Relaxed structures: RbAgGaF6

In RbAgGaF6, every Ga atom was replaced by Al or In. Each began in the structure of RbAgGaF6, and the atoms and the lattice relaxed within its symmetry.

RbAgGaF6 (C2), relaxed in r2SCAN (our DFT code):
{"group": "C2", "cell": {"a": 5.73, "b": 9.403, "c": 5.915, "beta": 91.79}, "sites": [["Ag", "2b", 0, 0.6723, 0.5], ["F", "4c", 0.1192, 0.4902, 0.684], ["F", "4c", 0.1368, 0.208, 0.7017], ["F", "4c", 0.213, 0.8316, 0.6642], ["Ga", "2b", 0, 0.3346, 0.5], ["Rb", "2a", 0, 0.9984, 0]]}

RbAgGaF6 (C2), relaxed in SCAN+rVV10 (VASP):
{"group": "C2", "cell": {"a": 5.7, "b": 9.357, "c": 5.805, "beta": 91.86}, "sites": [["Ag", "2b", 0, 0.6726, 0.5], ["F", "4c", 0.1199, 0.4911, 0.688], ["F", "4c", 0.1389, 0.2072, 0.706], ["F", "4c", 0.2121, 0.8319, 0.6676], ["Ga", "2b", 0, 0.3349, 0.5], ["Rb", "2a", 0, 0.9968, 0]]}

RbAgGaF6 (C2), relaxed in HSE06 (our DFT code):
{"group": "C2", "cell": {"a": 5.793, "b": 9.445, "c": 5.963, "beta": 91.92}, "sites": [["Ag", "2b", 0, 0.6721, 0.5], ["F", "4c", 0.1168, 0.4909, 0.6816], ["F", "4c", 0.1347, 0.2089, 0.7012], ["F", "4c", 0.213, 0.8297, 0.6604], ["Ga", "2b", 0, 0.3342, 0.5], ["Rb", "2a", 0, 0.9996, 0]]}

RbAgGaF6 (C2), relaxed in LDA (SIESTA):
{"group": "C2", "cell": {"a": 5.595, "b": 9.385, "c": 5.62, "beta": 91.28}, "sites": [["Ag", "2b", 0, 0.6717, 0.5], ["F", "4c", 0.1192, 0.4895, 0.6956], ["F", "4c", 0.1479, 0.2077, 0.7078], ["F", "4c", 0.2123, 0.8307, 0.6802], ["Ga", "2b", 0, 0.3358, 0.5], ["Rb", "2a", 0, 0.0015, 0]]}

RbAgAlF6 (C2), relaxed in PBEsol (our DFT code):
{"group": "C2", "cell": {"a": 5.635, "b": 9.284, "c": 5.859, "beta": 91.43}, "sites": [["Ag", "2b", 0, 0.6718, 0.5], ["Al", "2b", 0, 0.335, 0.5], ["F", "4c", 0.1138, 0.4844, 0.6828], ["F", "4c", 0.129, 0.2103, 0.6949], ["F", "4c", 0.2196, 0.8337, 0.6595], ["Rb", "2a", 0, 0.0011, 0]]}

RbAgAlF6 (C2), relaxed in HSE06 (our DFT code):
{"group": "C2", "cell": {"a": 5.689, "b": 9.296, "c": 5.922, "beta": 91.63}, "sites": [["Ag", "2b", 0, 0.6721, 0.5], ["Al", "2b", 0, 0.3348, 0.5], ["F", "4c", 0.1122, 0.4846, 0.6793], ["F", "4c", 0.1262, 0.2109, 0.6923], ["F", "4c", 0.2215, 0.833, 0.6546], ["Rb", "2a", 0, 0.0009, 0]]}

RbAgInF6 (C2), relaxed in PBEsol (our DFT code) (doubtful: two programs disagree under PBEsol):
{"group": "C2", "cell": {"a": 5.979, "b": 9.743, "c": 5.94, "beta": 92.01}, "sites": [["Ag", "2b", 0, 0.6724, 0.5], ["F", "4c", 0.1294, 0.5033, 0.6871], ["F", "4c", 0.1564, 0.2028, 0.7216], ["F", "4c", 0.1954, 0.8236, 0.6756], ["In", "2b", 0, 0.3332, 0.5], ["Rb", "2a", 0, 0.9997, 0]]}

RbAgInF6 (C2), relaxed in SCAN+rVV10 (VASP):
{"group": "C2", "cell": {"a": 5.976, "b": 9.679, "c": 5.796, "beta": 92.34}, "sites": [["Ag", "2b", 0, 0.6739, 0.5], ["F", "4c", 0.131, 0.5037, 0.6911], ["F", "4c", 0.1607, 0.202, 0.7247], ["F", "4c", 0.1985, 0.8249, 0.6798], ["In", "2b", 0, 0.3335, 0.5], ["Rb", "2a", 0, 0.996, 0]]}

RbAgInF6 (C2), relaxed in HSE06 (our DFT code):
{"group": "C2", "cell": {"a": 6.05, "b": 9.814, "c": 5.984, "beta": 92.12}, "sites": [["Ag", "2b", 0, 0.6726, 0.5], ["F", "4c", 0.1267, 0.5031, 0.684], ["F", "4c", 0.1531, 0.2038, 0.7186], ["F", "4c", 0.1977, 0.8225, 0.6703], ["In", "2b", 0, 0.3337, 0.5], ["Rb", "2a", 0, 0.9998, 0]]}

RbAgInF6 (C2), relaxed in LDA (SIESTA):
{"group": "C2", "cell": {"a": 5.909, "b": 9.714, "c": 5.506, "beta": 91.7}, "sites": [["Ag", "2b", 0, 0.6725, 0.5], ["F", "4c", 0.13, 0.5028, 0.7002], ["F", "4c", 0.1679, 0.2037, 0.7326], ["F", "4c", 0.1968, 0.8228, 0.6927], ["In", "2b", 0, 0.3336, 0.5], ["Rb", "2a", 0, 0.0001, 0]]}

RbAgAlF6 (C2), held on the lattice of RbAgGaF6, relaxed in r2SCAN (our DFT code):
{"group": "C2", "cell": {"a": 5.73, "b": 9.405, "c": 5.915, "beta": 91.78}, "sites": [["Ag", "2b", 0, 0.6717, 0.5], ["Al", "2b", 0, 0.3351, 0.5], ["F", "4c", 0.1123, 0.4836, 0.6792], ["F", "4c", 0.1281, 0.212, 0.6919], ["F", "4c", 0.223, 0.8326, 0.6549], ["Rb", "2a", 0, 0.0016, 0]]}

RbAgAlF6 (C2), held on the lattice of RbAgGaF6, relaxed in PBEsol (our DFT code):
{"group": "C2", "cell": {"a": 5.735, "b": 9.407, "c": 5.908, "beta": 91.77}, "sites": [["Ag", "2b", 0, 0.6714, 0.5], ["Al", "2b", 0, 0.3347, 0.5], ["F", "4c", 0.1119, 0.4842, 0.68], ["F", "4c", 0.1289, 0.212, 0.6938], ["F", "4c", 0.2217, 0.8315, 0.656], ["Rb", "2a", 0, 0.0034, 0]]}

RbAgAlF6 (C2), held on the lattice of RbAgGaF6, relaxed in HSE06 (our DFT code):
{"group": "C2", "cell": {"a": 5.795, "b": 9.443, "c": 5.964, "beta": 91.94}, "sites": [["Ag", "2b", 0, 0.6714, 0.5], ["Al", "2b", 0, 0.3345, 0.5], ["F", "4c", 0.1097, 0.4841, 0.6771], ["F", "4c", 0.1255, 0.2129, 0.6916], ["F", "4c", 0.2233, 0.8305, 0.6508], ["Rb", "2a", 0, 0.0038, 0]]}
